Relaxed structures from a DFT study of K on Sn's site in SnO2 (P42/mnm)

They can include metastable forms and reference structures, such as a clean host or a free molecule. Learned potentials proposed many of the starting structures, and made any amorphous part.

A periodic cell (KO48Sn23, charge -3), relaxed in r2SCAN:
72
Lattice="9.5187 0 0 0 9.5187 0 0 0 9.6027" pbc="T T T"
Sn 4.76 0.012 0
K 9.37 0.171 0.001
O 1.7 1.519 0.001
O 6.203 1.481 0
O 8.055 3.31 0
O 3.338 3.396 0
Sn -0.001 4.767 0
Sn 4.725 4.807 0
O 1.481 6.189 0
O 6.14 6.192 0
O 8.008 7.843 0
O 3.34 8.046 0
O 3.881 0.941 1.62
Sn 2.412 2.397 1.6
Sn 7.102 2.42 1.631
O 0.92 3.832 1.607
O 5.663 3.866 1.601
O 8.586 5.646 1.618
O 3.819 5.708 1.629
Sn 7.136 7.123 1.6
Sn 2.366 7.163 1.616
O 5.693 8.607 1.607
O 0.999 8.532 1.809
O 8.428 1.045 1.955
Sn 0.006 -0.001 3.195
Sn 4.774 0.004 3.209
O 1.485 1.475 3.204
O 3.308 3.321 3.216
O 7.97 3.436 3.244
Sn 0.007 4.754 3.208
Sn 4.755 4.775 3.21
O 1.513 6.137 3.232
O 6.205 6.223 3.211
O 3.394 8.013 3.232
O 8.063 8.027 3.209
O 6.074 1.572 3.25
O 3.787 0.874 4.802
O 8.596 0.928 4.802
Sn 2.379 2.363 4.802
Sn 7.149 2.379 4.801
O 0.894 3.787 4.802
O 5.673 3.869 4.802
O 3.834 5.692 4.801
O 8.644 5.724 4.802
Sn 7.162 7.141 4.801
Sn 2.377 7.153 4.803
O 0.937 8.595 4.801
O 5.746 8.639 4.801
Sn 4.774 0.003 6.394
O 1.484 1.476 6.401
O 6.073 1.573 6.352
O 3.307 3.321 6.388
O 7.972 3.433 6.359
Sn 0.007 4.753 6.395
Sn 4.754 4.776 6.394
O 1.513 6.135 6.372
O 6.204 6.223 6.392
O 3.395 8.013 6.372
O 8.063 8.026 6.393
Sn 0.007 9.517 6.409
O 8.424 1.042 7.647
O 0.998 8.532 7.795
O 3.88 0.94 7.983
Sn 2.412 2.397 8.004
Sn 7.101 2.421 7.973
O 0.92 3.832 7.997
O 5.663 3.867 8.001
O 8.587 5.646 7.985
O 3.819 5.708 7.975
Sn 7.136 7.123 8.003
Sn 2.365 7.163 7.987
O 5.694 8.608 7.996

A periodic cell (KO48Sn23, charge -1), relaxed in r2SCAN:
72
Lattice="9.5187 0 0 0 9.5187 0 0 0 9.6027" pbc="T T T"
Sn 4.81 0.003 0.018
O 3.159 3.143 0.009
Sn 0.008 4.761 0.002
O 1.449 6.241 0.009
O 8.047 7.708 0.005
O 1.708 0.571 0.705
O 4.038 1.014 1.644
Sn 7.106 2.447 1.634
O 0.936 3.748 1.584
O 5.59 3.808 1.572
O 3.763 5.616 1.602
O 8.585 5.594 1.614
Sn 7.099 7.031 1.574
Sn 2.441 7.176 1.554
O 5.72 8.566 1.608
O 1.238 8.97 1.571
Sn 2.386 2.262 1.702
O 8.599 1.228 1.93
O 1.411 6.301 3.113
O 8.118 8.029 3.124
Sn 9.462 0.077 3.222
O 6.173 1.517 3.249
O 3.295 3.305 3.205
Sn 0.018 4.739 3.192
Sn 4.749 4.752 3.201
O 6.203 6.206 3.214
O 3.374 8.04 3.18
Sn 4.83 9.507 3.217
O 1.484 1.446 3.323
O 7.931 3.48 3.262
O 0.911 8.602 4.746
O 3.846 0.88 4.803
O 8.555 0.935 4.821
Sn 2.435 2.381 4.806
Sn 7.123 2.408 4.822
O 0.933 3.821 4.794
O 5.608 3.838 4.799
O 3.787 5.685 4.762
O 8.678 5.753 4.776
Sn 2.357 7.161 4.764
Sn 7.207 7.157 4.779
O 5.758 8.601 4.8
O 7.875 3.55 6.339
O 1.553 1.432 6.368
O 6.098 1.534 6.389
O 3.326 3.342 6.362
Sn 0.001 4.751 6.38
Sn 4.746 4.814 6.379
O 1.479 6.172 6.356
O 6.205 6.222 6.374
O 3.389 7.998 6.352
O 8.059 8.039 6.417
Sn 0.01 9.512 6.397
Sn 4.783 9.496 6.401
O 8.636 1.321 7.53
O 1.011 8.617 7.848
Sn 2.44 2.399 7.886
O 3.799 0.894 8.034
Sn 7.111 2.456 7.958
O 0.93 3.76 8.014
O 5.556 3.794 8.004
O 3.72 5.622 7.985
O 8.62 5.626 7.977
Sn 7.119 7.066 8.004
Sn 2.34 7.184 7.963
O 5.721 8.615 8.001
K 9.022 0.221 9.501
O 6.296 1.428 9.585
O 8.032 3.343 9.596
Sn 4.642 4.715 9.586
O 6.078 6.123 9.575
O 3.419 7.995 9.569

A periodic cell (KO48Sn23, charge -1, atomic moments summing to 1.7 μB), relaxed in r2SCAN:
72
Lattice="9.5187 0 0 0 9.5187 0 0 0 9.6027" pbc="T T T"
O 1.466 6.211 0.005
O 3.858 0.929 1.607
Sn 2.418 2.411 1.604
Sn 7.093 2.424 1.593
O 0.934 3.852 1.606
O 5.671 3.852 1.611
O 3.84 5.674 1.614
O 8.585 5.654 1.606
Sn 2.422 7.117 1.613
Sn 7.11 7.103 1.601
O 5.675 8.591 1.605
O 1.012 8.479 1.846
O 8.477 1.009 1.869
O 1.469 1.464 3.194
O 6.15 1.507 3.215
O 3.314 3.309 3.216
O 8.012 3.367 3.205
Sn -0.001 4.756 3.201
Sn 4.757 4.764 3.212
O 1.504 6.151 3.22
O 6.21 6.209 3.215
O 3.388 8 3.233
O 8.06 8.043 3.195
Sn 0.023 9.495 3.225
Sn 4.76 9.508 3.203
O 3.807 0.892 4.799
O 8.585 0.929 4.779
Sn 2.371 2.365 4.795
Sn 7.146 2.391 4.793
O 0.901 3.804 4.794
O 5.679 3.838 4.791
O 3.838 5.676 4.803
O 8.629 5.716 4.793
Sn 2.389 7.134 4.801
Sn 7.156 7.146 4.797
O 0.942 8.582 4.817
O 5.725 8.625 4.802
Sn 9.508 0.009 6.373
O 1.465 1.469 6.399
O 6.147 1.511 6.367
O 3.314 3.306 6.378
O 8.007 3.386 6.362
Sn -0.001 4.757 6.391
Sn 4.763 4.755 6.383
O 1.508 6.15 6.38
O 6.206 6.21 6.377
O 3.367 8.014 6.389
O 8.056 8.047 6.4
Sn 4.764 9.517 6.395
O 8.457 1.005 7.723
O 1.039 8.523 7.754
O 3.858 0.93 7.988
Sn 2.416 2.412 7.993
Sn 7.11 2.428 7.976
O 5.675 3.849 7.984
O 0.935 3.853 7.988
O 3.843 5.671 7.979
O 8.589 5.66 7.987
Sn 2.412 7.097 8.001
Sn 7.108 7.101 7.992
O 5.669 8.587 7.988
Sn 4.765 0.001 9.599
K 9.49 0.017 9.599
O 6.211 1.47 9.589
O 1.604 1.599 9.601
O 8.067 3.3 9.595
O 3.362 3.357 9.599
Sn 0.004 4.761 9.597
Sn 4.752 4.764 9.598
O 6.152 6.162 9.598
O 7.926 7.897 9.596
O 3.316 8.055 9.599

A periodic cell (KO48Sn23, charge +1), relaxed in r2SCAN:
72
Lattice="9.5187 0 0 0 9.5187 0 0 0 9.6027" pbc="T T T"
Sn 4.737 0.001 0.01
O 8.092 3.252 0.05
O 3.432 3.357 0.028
Sn 9.502 4.755 0.024
O 1.435 6.23 0.008
O 6.19 6.274 0.004
O 8.12 8.021 0.002
O 6.241 1.431 0.056
O 1.319 2.019 0.065
O 9.187 0.141 1.405
O 3.774 0.948 1.588
Sn 7.031 2.484 1.593
O 5.666 3.897 1.641
O 3.854 5.672 1.594
O 8.525 5.661 1.62
Sn 2.42 7.048 1.58
Sn 7.165 7.205 1.601
O 5.629 8.594 1.605
Sn 2.41 2.513 1.652
O 1 4.015 1.669
O 0.59 8.541 1.775
O 3.207 8.128 3.132
Sn 4.713 0.026 3.189
O 6.279 1.403 3.162
O 1.401 1.481 3.209
O 8.131 3.19 3.155
Sn 4.739 4.814 3.221
Sn 9.485 4.8 3.223
O 6.205 6.243 3.177
O 1.402 6.304 3.19
O 3.31 3.331 3.272
O 7.973 8.158 3.273
Sn 9.478 0.037 3.431
O 3.788 0.941 4.794
Sn 2.321 2.376 4.843
Sn 7.106 2.395 4.811
O 0.856 3.814 4.803
O 5.71 3.859 4.76
O 3.879 5.744 4.805
O 8.541 5.712 4.799
Sn 2.392 7.181 4.781
Sn 7.038 7.158 4.806
O 5.562 8.592 4.788
O 8.568 0.993 4.903
O 0.93 8.619 4.883
O 1.574 6.03 6.27
Sn 4.705 0.025 6.417
O 6.147 1.481 6.394
O 3.329 3.318 6.383
O 8.031 3.316 6.401
Sn 4.815 4.732 6.394
Sn 9.455 4.784 6.396
O 6.204 6.215 6.429
O 3.301 8.048 6.412
O 7.894 8.157 6.351
O 1.458 1.444 6.498
Sn 9.447 9.51 6.478
O 0.688 7.941 7.521
Sn 2.408 6.975 7.934
O 8.595 0.905 8.009
Sn 7.184 2.309 8.008
Sn 2.413 2.53 8.029
O 5.742 3.801 8.007
O 0.957 3.976 7.98
O 3.867 5.623 7.987
O 8.531 5.656 8.022
Sn 7.159 7.203 8.009
O 5.646 8.628 8.015
O 3.742 0.922 8.056
K 1.081 9.376 9.212
Sn 4.845 4.788 9.583
O 3.24 8.049 9.577

A periodic cell (KO48Sn23, charge +1, atomic moments summing to 3.4 μB), relaxed in r2SCAN:
72
Lattice="9.5187 0 0 0 9.5187 0 0 0 9.6027" pbc="T T T"
O 3.925 0.949 1.623
Sn 2.453 2.395 1.608
Sn 7.057 2.519 1.593
O 0.951 3.811 1.597
O 5.635 3.9 1.583
O 8.577 5.61 1.584
O 3.804 5.711 1.631
Sn 7.133 7.088 1.614
Sn 2.378 7.176 1.597
O 5.722 8.586 1.589
O 0.955 8.614 1.684
O 8.133 0.845 2.038
O 1.449 1.449 3.168
O 6.216 1.486 3.221
O 3.322 3.291 3.221
O 8.044 3.366 3.185
Sn 0.039 4.753 3.197
Sn 4.74 4.77 3.215
O 1.466 6.212 3.195
O 6.202 6.201 3.21
O 8.127 7.962 3.205
O 3.338 8.05 3.21
Sn 0.029 9.466 3.246
Sn 4.791 9.479 3.204
O 3.869 0.909 4.797
O 8.621 0.923 4.798
Sn 2.382 2.335 4.797
Sn 7.216 2.42 4.797
O 0.934 3.795 4.796
O 5.69 3.823 4.8
O 8.619 5.643 4.797
O 3.826 5.676 4.796
Sn 2.397 7.12 4.798
Sn 7.171 7.088 4.796
O 0.981 8.577 4.798
O 5.756 8.597 4.795
O 1.443 1.454 6.424
O 6.223 1.481 6.374
O 3.321 3.291 6.373
O 8.047 3.363 6.409
Sn 0.04 4.752 6.397
Sn 4.736 4.773 6.382
O 1.469 6.207 6.399
O 6.2 6.202 6.383
O 3.345 8.044 6.383
O 8.127 7.959 6.388
Sn 0.028 9.464 6.354
Sn 4.792 9.476 6.389
O 8.121 0.839 7.553
O 0.959 8.619 7.909
O 3.924 0.947 7.968
Sn 2.451 2.391 7.986
Sn 7.059 2.521 8.002
O 0.95 3.809 7.998
O 5.636 3.9 8.01
O 8.574 5.605 8.01
O 3.801 5.714 7.966
Sn 7.135 7.087 7.979
Sn 2.372 7.181 7.996
O 5.721 8.582 8.004
Sn 4.789 0.014 9.597
K 9.2 0.401 9.595
O 1.732 1.439 9.601
O 6.231 1.501 9.599
O 8.17 3.196 9.6
O 3.333 3.368 9.597
Sn 0.053 4.752 9.598
Sn 4.686 4.856 9.597
O 1.47 6.231 9.599
O 6.172 6.21 9.598
O 8.123 7.826 9.599
O 3.334 8.074 9.599

A periodic cell (KO48Sn23, charge -2, atomic moments summing to 0.8 μB), relaxed in r2SCAN:
72
Lattice="9.5187 0 0 0 9.5187 0 0 0 9.6027" pbc="T T T"
K 9.252 0.225 0.008
O 3.897 0.932 1.604
Sn 2.404 2.363 1.592
Sn 7.069 2.445 1.612
O 0.924 3.812 1.607
O 5.64 3.86 1.592
O 8.587 5.625 1.612
O 3.811 5.706 1.631
Sn 7.126 7.086 1.591
Sn 2.353 7.157 1.606
O 5.695 8.583 1.607
O 0.962 8.529 1.746
O 8.58 1.205 1.993
O 1.523 1.423 3.214
O 6.138 1.51 3.218
O 3.301 3.305 3.202
O 7.967 3.416 3.238
Sn 0.017 4.743 3.203
Sn 4.742 4.762 3.207
O 1.499 6.145 3.223
O 6.21 6.201 3.211
O 3.358 8.022 3.222
O 8.049 8.051 3.187
Sn 0.048 9.473 3.21
Sn 4.77 9.501 3.202
O 3.832 0.887 4.798
O 8.611 0.915 4.792
Sn 2.398 2.353 4.801
Sn 7.142 2.356 4.799
O 0.894 3.77 4.798
O 5.658 3.828 4.792
O 3.836 5.676 4.801
O 8.642 5.713 4.792
Sn 2.39 7.122 4.8
Sn 7.164 7.136 4.793
O 0.939 8.551 4.807
O 5.727 8.606 4.797
O 1.516 1.426 6.391
O 6.121 1.519 6.367
O 3.303 3.307 6.392
O 7.96 3.422 6.352
Sn 0.006 4.74 6.391
Sn 4.752 4.757 6.389
O 1.494 6.145 6.377
O 6.213 6.2 6.382
O 3.356 8.022 6.38
O 8.054 8.038 6.396
Sn 0.033 9.486 6.394
Sn 4.769 9.5 6.393
O 8.516 1.134 7.613
O 0.941 8.511 7.855
O 3.898 0.932 7.992
Sn 2.409 2.37 8.005
Sn 7.081 2.437 7.972
O 0.92 3.811 7.987
O 5.641 3.851 8.005
O 8.587 5.628 7.984
O 3.809 5.7 7.962
Sn 7.13 7.093 8
Sn 2.355 7.153 7.994
O 5.694 8.583 7.987
O 6.267 1.419 9.601
O 1.659 1.494 9.597
O 8.048 3.299 9.597
O 3.333 3.365 9.602
Sn 0.009 4.743 9.598
Sn 4.692 4.808 9.597
O 1.481 6.17 9.601
O 6.137 6.161 9.595
O 7.983 7.843 9.6
O 3.331 8.035 9.598
Sn 4.77 9.496 9.599

A periodic cell (KO48Sn23, atomic moments summing to 0.9 μB), relaxed in r2SCAN:
72
Lattice="9.5187 0 0 0 9.5187 0 0 0 9.6027" pbc="T T T"
O 3.16 3.145 0.007
O 1.436 6.237 0.003
O 8.059 7.709 0.005
Sn 4.81 9.506 0.004
O 1.763 0.478 0.741
O 3.975 1.003 1.619
Sn 7.116 2.443 1.633
O 0.92 3.759 1.581
O 5.598 3.797 1.568
O 3.772 5.582 1.605
O 8.568 5.591 1.613
Sn 7.098 7.044 1.579
Sn 2.454 7.107 1.55
O 5.712 8.579 1.608
O 1.232 8.96 1.552
Sn 2.386 2.334 1.714
O 8.627 1.234 1.917
O 1.399 6.295 3.114
O 8.123 8.042 3.129
O 6.166 1.509 3.232
O 3.313 3.314 3.219
Sn 4.781 4.749 3.205
Sn 9.513 4.745 3.198
O 6.21 6.216 3.216
O 3.333 8.06 3.153
Sn 4.813 9.507 3.214
Sn 9.438 0.101 3.252
O 1.496 1.439 3.297
O 7.923 3.468 3.265
O 3.798 5.7 4.748
O 0.913 8.612 4.742
O 3.848 0.886 4.801
Sn 2.43 2.379 4.801
Sn 7.103 2.404 4.82
O 0.929 3.819 4.784
O 5.619 3.844 4.815
O 8.665 5.749 4.789
Sn 2.354 7.159 4.759
Sn 7.206 7.168 4.787
O 5.748 8.601 4.793
O 8.555 0.949 4.855
O 3.329 3.355 6.345
O 7.908 3.501 6.347
O 3.379 8 6.35
O 1.554 1.435 6.368
O 6.121 1.51 6.402
Sn 0.009 4.747 6.379
Sn 4.736 4.836 6.377
O 1.473 6.183 6.355
O 6.207 6.228 6.374
O 8.061 8.06 6.428
Sn 0.032 9.501 6.4
Sn 4.777 9.492 6.398
O 8.688 1.359 7.559
Sn 2.454 2.422 7.869
O 1.016 8.63 7.873
O 3.794 0.896 8.035
Sn 7.093 2.46 7.966
O 0.936 3.77 8.015
O 5.554 3.798 7.994
O 3.716 5.62 7.992
O 8.604 5.618 7.966
Sn 7.118 7.065 8.004
Sn 2.342 7.181 7.963
O 5.72 8.61 7.996
K 9.012 0.22 9.487
O 6.303 1.414 9.585
O 8.029 3.334 9.592
Sn 4.66 4.714 9.582
Sn 9.505 4.768 9.596
O 6.078 6.138 9.58
O 3.413 7.979 9.579

A periodic cell (KO48Sn23, charge +1, atomic moments summing to 3.4 μB), relaxed in r2SCAN:
72
Lattice="9.5187 0 0 0 9.5187 0 0 0 9.6027" pbc="T T T"
O 8.066 7.764 -0.001
O 3.787 0.905 1.595
Sn 2.408 2.426 1.622
Sn 7.08 2.402 1.604
O 0.956 3.9 1.597
O 5.684 3.871 1.602
O 3.801 5.634 1.607
O 8.513 5.62 1.595
Sn 2.406 7.084 1.599
Sn 7.061 7.095 1.628
O 5.677 8.613 1.6
O 8.338 0.858 1.823
O 1.169 8.665 1.842
Sn 4.734 0.007 3.201
Sn 9.483 0.01 3.227
O 1.393 1.511 3.183
O 6.106 1.525 3.222
O 3.318 3.285 3.224
O 8.037 3.32 3.195
Sn 4.741 4.75 3.214
Sn 9.49 4.759 3.2
O 1.431 6.198 3.194
O 6.153 6.228 3.226
O 3.345 8.008 3.214
O 8.086 7.999 3.186
O 3.757 0.884 4.803
O 8.526 0.909 4.795
Sn 2.337 2.38 4.794
Sn 7.127 2.403 4.789
O 0.907 3.847 4.793
O 5.684 3.857 4.804
O 3.784 5.662 4.79
O 8.56 5.674 4.796
Sn 2.336 7.116 4.793
Sn 7.129 7.141 4.795
O 0.938 8.612 4.782
O 5.71 8.636 4.796
Sn 9.499 9.516 6.338
O 1.375 1.526 6.404
O 6.135 1.503 6.381
O 3.318 3.289 6.362
O 8.038 3.312 6.395
Sn 4.73 4.765 6.377
Sn 9.492 4.756 6.389
O 1.426 6.204 6.397
O 6.152 6.235 6.367
O 3.349 7.995 6.374
O 8.094 7.999 6.409
Sn 4.732 9.512 6.393
O 8.282 0.832 7.734
O 1.205 8.7 7.727
O 3.795 0.907 7.99
Sn 2.414 2.426 7.961
Sn 7.067 2.438 7.998
O 0.959 3.901 7.993
O 5.669 3.881 7.984
O 3.797 5.636 7.99
O 8.515 5.619 7.993
Sn 2.401 7.085 7.994
Sn 7.066 7.091 7.969
O 5.681 8.609 7.993
O 6.15 1.494 9.594
O 1.409 1.756 9.591
O 8.096 3.229 9.595
O 3.362 3.287 9.596
Sn 4.737 4.755 9.6
Sn 9.491 4.755 9.596
O 6.11 6.229 9.599
O 1.37 6.287 9.597
O 3.32 8.015 9.596
Sn 4.732 9.515 9.597
K 9.508 9.51 9.578

A periodic cell (KO48Sn23, charge -1, atomic moments summing to 1.7 μB), relaxed in r2SCAN:
72
Lattice="9.5187 0 0 0 9.5187 0 0 0 9.6027" pbc="T T T"
O 3.902 0.903 1.577
Sn 2.406 2.329 1.579
Sn 7.056 2.417 1.599
O 0.916 3.768 1.588
O 5.619 3.817 1.565
O 8.588 5.591 1.594
O 3.808 5.679 1.62
Sn 7.119 7.039 1.583
Sn 2.345 7.12 1.581
O 5.69 8.536 1.586
O 0.933 8.52 1.671
O 8.591 1.204 1.99
O 1.53 1.373 3.193
O 6.137 1.468 3.193
O 3.296 3.277 3.183
O 7.962 3.378 3.222
Sn 0.013 4.707 3.187
Sn 4.746 4.721 3.191
O 1.479 6.128 3.194
O 6.217 6.153 3.202
O 3.326 8.013 3.189
O 8.053 8.018 3.166
Sn 0.039 9.449 3.189
Sn 4.767 9.467 3.18
O 3.849 0.865 4.78
O 8.607 0.877 4.781
Sn 2.408 2.321 4.777
Sn 7.127 2.308 4.772
O 0.892 3.731 4.781
O 5.652 3.782 4.788
O 3.838 5.651 4.777
O 8.636 5.672 4.786
Sn 2.39 7.088 4.775
Sn 7.165 7.104 4.782
O 0.929 8.505 4.77
O 5.714 8.558 4.778
O 7.973 3.36 6.342
O 1.538 1.367 6.363
O 6.154 1.455 6.367
O 3.291 3.28 6.375
Sn 0.021 4.709 6.375
Sn 4.734 4.731 6.371
O 1.489 6.126 6.361
O 6.216 6.154 6.361
O 3.328 8.008 6.364
O 8.047 8.028 6.4
Sn 0.046 9.442 6.352
Sn 4.766 9.463 6.378
O 8.626 1.262 7.546
O 3.807 5.684 7.945
O 0.925 8.514 7.872
O 3.909 0.908 7.978
Sn 2.408 2.328 7.982
Sn 7.035 2.425 7.968
O 0.922 3.77 7.972
O 5.614 3.827 7.99
O 8.586 5.587 7.963
Sn 7.115 7.033 7.984
Sn 2.343 7.124 7.976
O 5.69 8.534 7.974
K 9.135 0.274 9.562
O 1.638 1.441 9.58
O 6.301 1.352 9.579
O 3.312 3.323 9.582
O 8.034 3.266 9.579
Sn 0.004 4.705 9.581
Sn 4.663 4.785 9.583
O 1.474 6.137 9.579
O 6.147 6.109 9.585
O 7.989 7.804 9.583
O 3.316 8.006 9.579
Sn 4.767 9.456 9.58

A periodic cell (KO48Sn23, charge -2, atomic moments summing to 0.8 μB), relaxed in r2SCAN:
72
Lattice="9.5187 0 0 0 9.5187 0 0 0 9.6027" pbc="T T T"
O 3.874 0.932 1.612
Sn 2.416 2.398 1.597
Sn 7.078 2.435 1.616
O 0.926 3.835 1.605
O 5.657 3.873 1.597
O 8.578 5.635 1.61
O 3.812 5.699 1.626
Sn 7.13 7.112 1.595
Sn 2.376 7.156 1.605
O 5.698 8.605 1.603
O 0.984 8.527 1.779
O 8.431 1.042 1.954
O 1.476 1.466 3.196
O 6.097 1.552 3.236
O 3.309 3.313 3.212
O 7.987 3.402 3.227
Sn 0.005 4.754 3.202
Sn 4.75 4.773 3.209
O 1.496 6.158 3.218
O 6.203 6.219 3.208
O 3.379 8.016 3.222
O 8.068 8.027 3.201
Sn 0.022 9.496 3.207
Sn 4.77 9.514 3.204
O 3.798 0.88 4.8
O 8.592 0.922 4.796
Sn 2.377 2.36 4.797
Sn 7.142 2.381 4.796
O 0.9 3.793 4.795
O 5.673 3.859 4.798
O 3.829 5.684 4.798
O 8.632 5.71 4.796
Sn 2.384 7.141 4.797
Sn 7.161 7.139 4.796
O 0.946 8.585 4.798
O 5.738 8.631 4.799
O 1.472 1.467 6.398
O 6.104 1.548 6.362
O 3.308 3.31 6.384
O 7.986 3.405 6.361
Sn 0.006 4.753 6.391
Sn 4.748 4.772 6.387
O 1.499 6.152 6.372
O 6.201 6.219 6.384
O 3.375 8.017 6.377
O 8.069 8.024 6.395
Sn 0.017 9.496 6.388
Sn 4.77 9.514 6.392
O 8.417 1.028 7.642
O 1.007 8.555 7.817
O 3.874 0.933 7.983
Sn 2.414 2.396 8
Sn 7.086 2.442 7.977
O 0.925 3.833 7.99
O 5.659 3.873 7.997
O 8.578 5.634 7.983
O 3.813 5.7 7.97
Sn 2.368 7.149 7.989
Sn 7.126 7.108 7.999
O 5.694 8.602 7.992
Sn 4.762 0.003 9.599
K 9.341 0.18 9.601
O 1.655 1.543 9.601
O 6.214 1.472 9.597
O 8.065 3.29 9.6
O 3.347 3.375 9.599
Sn 0.002 4.761 9.597
Sn 4.715 4.806 9.599
O 1.472 6.196 9.6
O 6.134 6.189 9.6
O 8.007 7.84 9.596
O 3.334 8.045 9.596

A periodic cell (KO48Sn23, charge -3), relaxed in r2SCAN:
72
Lattice="9.5187 0 0 0 9.5187 0 0 0 9.6027" pbc="T T T"
O 3.853 0.923 1.609
Sn 2.404 2.4 1.597
Sn 7.127 2.392 1.618
O 5.683 3.842 1.611
O 0.931 3.853 1.609
O 3.836 5.677 1.614
O 8.59 5.659 1.609
Sn 2.391 7.127 1.617
Sn 7.12 7.115 1.597
O 5.672 8.594 1.608
O 8.482 1.028 1.881
O 1.034 8.492 1.873
O 1.478 1.478 3.201
O 6.104 1.535 3.234
O 3.313 3.308 3.211
O 7.988 3.41 3.235
Sn 0.002 4.757 3.204
Sn 4.761 4.759 3.207
O 1.53 6.11 3.234
O 6.208 6.209 3.21
O 3.414 7.984 3.233
O 8.046 8.036 3.201
Sn 0.001 9.518 3.191
Sn 4.762 9.517 3.204
O 3.789 0.88 4.797
O 8.59 0.925 4.797
Sn 2.37 2.365 4.797
Sn 7.145 2.372 4.795
O 0.889 3.79 4.797
O 5.679 3.845 4.798
O 3.842 5.673 4.797
O 8.634 5.725 4.797
Sn 2.377 7.144 4.796
Sn 7.153 7.148 4.797
O 0.932 8.591 4.797
O 5.734 8.634 4.797
Sn 0.002 -0.001 6.403
O 1.477 1.48 6.394
O 6.104 1.536 6.358
O 3.313 3.308 6.384
O 7.99 3.407 6.358
Sn 0.002 4.757 6.39
Sn 4.76 4.759 6.387
O 1.53 6.111 6.359
O 6.208 6.21 6.384
O 3.414 7.985 6.359
O 8.046 8.036 6.393
Sn 4.762 9.517 6.391
O 8.478 1.024 7.714
O 1.035 8.494 7.723
O 3.853 0.923 7.985
Sn 2.404 2.4 7.999
Sn 7.127 2.392 7.974
O 5.683 3.842 7.982
O 0.931 3.854 7.986
O 3.836 5.678 7.981
O 8.589 5.658 7.985
Sn 2.391 7.129 7.976
Sn 7.119 7.115 7.998
O 5.672 8.593 7.987
Sn 4.761 -0.001 9.598
K 9.51 0.009 9.599
O 6.192 1.478 9.598
O 1.607 1.61 9.599
O 8.047 3.322 9.598
O 3.369 3.36 9.599
Sn 0.001 4.758 9.598
Sn 4.758 4.761 9.598
O 1.475 6.193 9.598
O 6.15 6.161 9.599
O 7.927 7.895 9.598
O 3.33 8.04 9.598
